Relaxed structures: AlB2N2P

In AlB2N2P, every Al atom was replaced by Ga or In. Each began in the structure of AlB2N2P, and the atoms and the lattice relaxed within its symmetry.

AlB2N2P (Amm2), unstable to distortion according to a learned potential, relaxed in rVV10:
{"group": "Amm2", "cell": {"a": 6.917, "b": 2.939, "c": 15.733}, "sites": [["Al", "2a", 0, 0, 0.3224], ["Al", "2b", 0.5, 0, 0.9935], ["B", "2a", 0, 0, 0.6653], ["B", "2a", 0, 0, 0.9766], ["B", "2b", 0.5, 0, 0.3403], ["B", "2b", 0.5, 0, 0.7035], ["N", "2a", 0, 0, 0.2059], ["N", "2a", 0, 0, 0.8852], ["N", "2b", 0.5, 0, 0.4302], ["N", "2b", 0.5, 0, 0.7956], ["P", "2a", 0, 0, 0.545], ["P", "2b", 0.5, 0, 0.1365]]}

GaB2N2P (Amm2), unstable to distortion according to a learned potential, relaxed in rVV10:
{"group": "Amm2", "cell": {"a": 6.933, "b": 2.961, "c": 15.825}, "sites": [["B", "2a", 0, 0, 0.6656], ["B", "2a", 0, 0, 0.9801], ["B", "2b", 0.5, 0, 0.3376], ["B", "2b", 0.5, 0, 0.7016], ["Ga", "2a", 0, 0, 0.3232], ["Ga", "2b", 0.5, 0, 0.9947], ["N", "2a", 0, 0, 0.2045], ["N", "2a", 0, 0, 0.89], ["N", "2b", 0.5, 0, 0.4266], ["N", "2b", 0.5, 0, 0.7933], ["P", "2a", 0, 0, 0.5469], ["P", "2b", 0.5, 0, 0.1358]]}

InB2N2P (Amm2), unstable to distortion according to a learned potential, relaxed in rVV10:
{"group": "Amm2", "cell": {"a": 6.821, "b": 3.035, "c": 16.718}, "sites": [["B", "2a", 0, 0, 0.6599], ["B", "2a", 0, 0, 0.9847], ["B", "2b", 0.5, 0, 0.3349], ["B", "2b", 0.5, 0, 0.7046], ["In", "2a", 0, 0, 0.3207], ["In", "2b", 0.5, 0, 0.999], ["N", "2a", 0, 0, 0.1952], ["N", "2a", 0, 0, 0.901], ["N", "2b", 0.5, 0, 0.4177], ["N", "2b", 0.5, 0, 0.7912], ["P", "2a", 0, 0, 0.5475], ["P", "2b", 0.5, 0, 0.1436]]}

GaB2N2P (Amm2), held on the lattice of AlB2N2P, relaxed in r2SCAN+rVV10:
{"group": "Amm2", "cell": {"a": 6.778, "b": 2.917, "c": 15.651}, "sites": [["B", "2a", 0, 0, 0.0205], ["B", "2a", 0, 0, 0.3337], ["B", "2b", 0.5, 0, 0.2984], ["B", "2b", 0.5, 0, 0.6623], ["Ga", "2a", 0, 0, 0.677], ["Ga", "2b", 0.5, 0, 0.0054], ["N", "2a", 0, 0, 0.1109], ["N", "2a", 0, 0, 0.7947], ["N", "2b", 0.5, 0, 0.2064], ["N", "2b", 0.5, 0, 0.5729], ["P", "2a", 0, 0, 0.453], ["P", "2b", 0.5, 0, 0.865]]}

GaB2N2P (Amm2), held on the lattice of AlB2N2P, relaxed in rVV10:
{"group": "Amm2", "cell": {"a": 6.909, "b": 2.939, "c": 15.733}, "sites": [["B", "2a", 0, 0, 0.0199], ["B", "2a", 0, 0, 0.3344], ["B", "2b", 0.5, 0, 0.2983], ["B", "2b", 0.5, 0, 0.6624], ["Ga", "2a", 0, 0, 0.6772], ["Ga", "2b", 0.5, 0, 0.0049], ["N", "2a", 0, 0, 0.1102], ["N", "2a", 0, 0, 0.7957], ["N", "2b", 0.5, 0, 0.2065], ["N", "2b", 0.5, 0, 0.5732], ["P", "2a", 0, 0, 0.453], ["P", "2b", 0.5, 0, 0.8643]]}
